Relaxed structures: Ge2P2Te5

In Ge2P2Te5, every Ge atom was replaced by Sn or Pb. Each began in the structure of Ge2P2Te5, and the atoms and the lattice relaxed within its symmetry.

Ge2P2Te5 (P-3m1), relaxed in LDA (GPAW):
{"group": "P-3m1", "cell": {"a": 3.988, "c": 16.058}, "sites": [["Ge", "2d", "1/3", "2/3", 0.1102], ["P", "2c", 0, 0, 0.3238], ["Te", "1a", 0, 0, 0], ["Te", "2d", "1/3", "2/3", 0.4139], ["Te", "2d", "1/3", "2/3", 0.7821]]}

Ge2P2Te5 (P-3m1), relaxed in BEEF-vdW (VASP):
{"group": "P-3m1", "cell": {"a": 4.106, "c": 17.065}, "sites": [["Ge", "2d", "1/3", "2/3", 0.1086], ["P", "2c", 0, 0, 0.3183], ["Te", "1a", 0, 0, 0], ["Te", "2d", "1/3", "2/3", 0.4032], ["Te", "2d", "1/3", "2/3", 0.7863]]}

Ge2P2Te5 (P-3m1), relaxed in r2SCAN+rVV10+SOC (our DFT code):
{"group": "P-3m1", "cell": {"a": 4.039, "c": 16.708}, "sites": [["Ge", "2d", "1/3", "2/3", 0.1077], ["P", "2c", 0, 0, 0.3173], ["Te", "1a", 0, 0, 0], ["Te", "2d", "1/3", "2/3", 0.4041], ["Te", "2d", "1/3", "2/3", 0.7883]]}

Ge2P2Te5 (P-3m1), relaxed in sX-LDA (VASP):
{"group": "P-3m1", "cell": {"a": 3.99, "c": 16.388}, "sites": [["Ge", "2d", "1/3", "2/3", 0.1093], ["P", "2c", 0, 0, 0.3207], ["Te", "1a", 0, 0, 0], ["Te", "2d", "1/3", "2/3", 0.4075], ["Te", "2d", "1/3", "2/3", 0.7841]]}

Sn2P2Te5 (P-3m1), relaxed in rVV10 (our DFT code):
{"group": "P-3m1", "cell": {"a": 4.258, "c": 17.081}, "sites": [["P", "2c", 0, 0, 0.3387], ["Sn", "2d", "1/3", "2/3", 0.1188], ["Te", "1a", 0, 0, 0], ["Te", "2d", "1/3", "2/3", 0.4209], ["Te", "2d", "1/3", "2/3", 0.765]]}

Sn2P2Te5 (P-3m1), relaxed in LDA (GPAW):
{"group": "P-3m1", "cell": {"a": 4.099, "c": 16.41}, "sites": [["P", "2c", 0, 0, 0.3387], ["Sn", "2d", "1/3", "2/3", 0.1197], ["Te", "1a", 0, 0, 0], ["Te", "2d", "1/3", "2/3", 0.423], ["Te", "2d", "1/3", "2/3", 0.7624]]}

Sn2P2Te5 (P-3m1), relaxed in BEEF-vdW (VASP):
{"group": "P-3m1", "cell": {"a": 4.221, "c": 17.421}, "sites": [["P", "2c", 0, 0, 0.3328], ["Sn", "2d", "1/3", "2/3", 0.1174], ["Te", "1a", 0, 0, 0], ["Te", "2d", "1/3", "2/3", 0.4125], ["Te", "2d", "1/3", "2/3", 0.7677]]}

Sn2P2Te5 (P-3m1), relaxed in r2SCAN+rVV10+SOC (our DFT code):
{"group": "P-3m1", "cell": {"a": 4.149, "c": 17.109}, "sites": [["P", "2c", 0, 0, 0.331], ["Sn", "2d", "1/3", "2/3", 0.1166], ["Te", "1a", 0, 0, 0], ["Te", "2d", "1/3", "2/3", 0.4122], ["Te", "2d", "1/3", "2/3", 0.7703]]}

Sn2P2Te5 (P-3m1), relaxed in sX-LDA (VASP):
{"group": "P-3m1", "cell": {"a": 4.104, "c": 16.711}, "sites": [["P", "2c", 0, 0, 0.3362], ["Sn", "2d", "1/3", "2/3", 0.119], ["Te", "1a", 0, 0, 0], ["Te", "2d", "1/3", "2/3", 0.418], ["Te", "2d", "1/3", "2/3", 0.7643]]}

Pb2P2Te5 (P-3m1), relaxed in rVV10 (our DFT code):
{"group": "P-3m1", "cell": {"a": 4.288, "c": 17.313}, "sites": [["P", "2c", 0, 0, 0.3433], ["Pb", "2d", "1/3", "2/3", 0.1213], ["Te", "1a", 0, 0, 0], ["Te", "2d", "1/3", "2/3", 0.4238], ["Te", "2d", "1/3", "2/3", 0.7568]]}

Pb2P2Te5 (P-3m1), relaxed in LDA (GPAW):
{"group": "P-3m1", "cell": {"a": 4.128, "c": 16.652}, "sites": [["P", "2c", 0, 0, 0.3438], ["Pb", "2d", "1/3", "2/3", 0.1225], ["Te", "1a", 0, 0, 0], ["Te", "2d", "1/3", "2/3", 0.4261], ["Te", "2d", "1/3", "2/3", 0.7538]]}

Pb2P2Te5 (P-3m1), relaxed in BEEF-vdW (VASP):
{"group": "P-3m1", "cell": {"a": 4.26, "c": 17.614}, "sites": [["P", "2c", 0, 0, 0.3391], ["Pb", "2d", "1/3", "2/3", 0.1205], ["Te", "1a", 0, 0, 0], ["Te", "2d", "1/3", "2/3", 0.4171], ["Te", "2d", "1/3", "2/3", 0.7579]]}

Pb2P2Te5 (P-3m1), relaxed in r2SCAN+rVV10+SOC (our DFT code):
{"group": "P-3m1", "cell": {"a": 4.179, "c": 17.322}, "sites": [["P", "2c", 0, 0, 0.3373], ["Pb", "2d", "1/3", "2/3", 0.1198], ["Te", "1a", 0, 0, 0], ["Te", "2d", "1/3", "2/3", 0.4171], ["Te", "2d", "1/3", "2/3", 0.7597]]}

Pb2P2Te5 (P-3m1), relaxed in sX-LDA (VASP):
{"group": "P-3m1", "cell": {"a": 4.135, "c": 16.946}, "sites": [["P", "2c", 0, 0, 0.3419], ["Pb", "2d", "1/3", "2/3", 0.1219], ["Te", "1a", 0, 0, 0], ["Te", "2d", "1/3", "2/3", 0.4216], ["Te", "2d", "1/3", "2/3", 0.755]]}

Sn2P2Te5 (P-3m1), held on the lattice of Ge2P2Te5, relaxed in r2SCAN+rVV10 (our DFT code):
{"group": "P-3m1", "cell": {"a": 4.035, "c": 16.701}, "sites": [["P", "2c", 0, 0, 0.337], ["Sn", "2d", "1/3", "2/3", 0.1189], ["Te", "1a", 0, 0, 0], ["Te", "2d", "1/3", "2/3", 0.4218], ["Te", "2d", "1/3", "2/3", 0.7647]]}

Sn2P2Te5 (P-3m1), held on the lattice of Ge2P2Te5, relaxed in rVV10 (our DFT code):
{"group": "P-3m1", "cell": {"a": 4.145, "c": 16.727}, "sites": [["P", "2c", 0, 0, 0.3406], ["Sn", "2d", "1/3", "2/3", 0.1198], ["Te", "1a", 0, 0, 0], ["Te", "2d", "1/3", "2/3", 0.4251], ["Te", "2d", "1/3", "2/3", 0.7625]]}

Sn2P2Te5 (P-3m1), held on the lattice of Ge2P2Te5, relaxed in LDA (GPAW):
{"group": "P-3m1", "cell": {"a": 3.988, "c": 16.06}, "sites": [["P", "2c", 0, 0, 0.3402], ["Sn", "2d", "1/3", "2/3", 0.1202], ["Te", "1a", 0, 0, 0], ["Te", "2d", "1/3", "2/3", 0.4284], ["Te", "2d", "1/3", "2/3", 0.7603]]}

Sn2P2Te5 (P-3m1), held on the lattice of Ge2P2Te5, relaxed in BEEF-vdW (VASP):
{"group": "P-3m1", "cell": {"a": 4.105, "c": 17.067}, "sites": [["P", "2c", 0, 0, 0.3375], ["Sn", "2d", "1/3", "2/3", 0.1193], ["Te", "1a", 0, 0, 0], ["Te", "2d", "1/3", "2/3", 0.4201], ["Te", "2d", "1/3", "2/3", 0.7632]]}

Sn2P2Te5 (P-3m1), held on the lattice of Ge2P2Te5, relaxed in r2SCAN+rVV10+SOC (our DFT code):
{"group": "P-3m1", "cell": {"a": 4.039, "c": 16.705}, "sites": [["P", "2c", 0, 0, 0.3369], ["Sn", "2d", "1/3", "2/3", 0.1188], ["Te", "1a", 0, 0, 0], ["Te", "2d", "1/3", "2/3", 0.4219], ["Te", "2d", "1/3", "2/3", 0.765]]}

Sn2P2Te5 (P-3m1), held on the lattice of Ge2P2Te5, relaxed in sX-LDA (VASP):
{"group": "P-3m1", "cell": {"a": 3.992, "c": 16.382}, "sites": [["P", "2c", 0, 0, 0.3398], ["Sn", "2d", "1/3", "2/3", 0.1204], ["Te", "1a", 0, 0, 0], ["Te", "2d", "1/3", "2/3", 0.4247], ["Te", "2d", "1/3", "2/3", 0.7609]]}
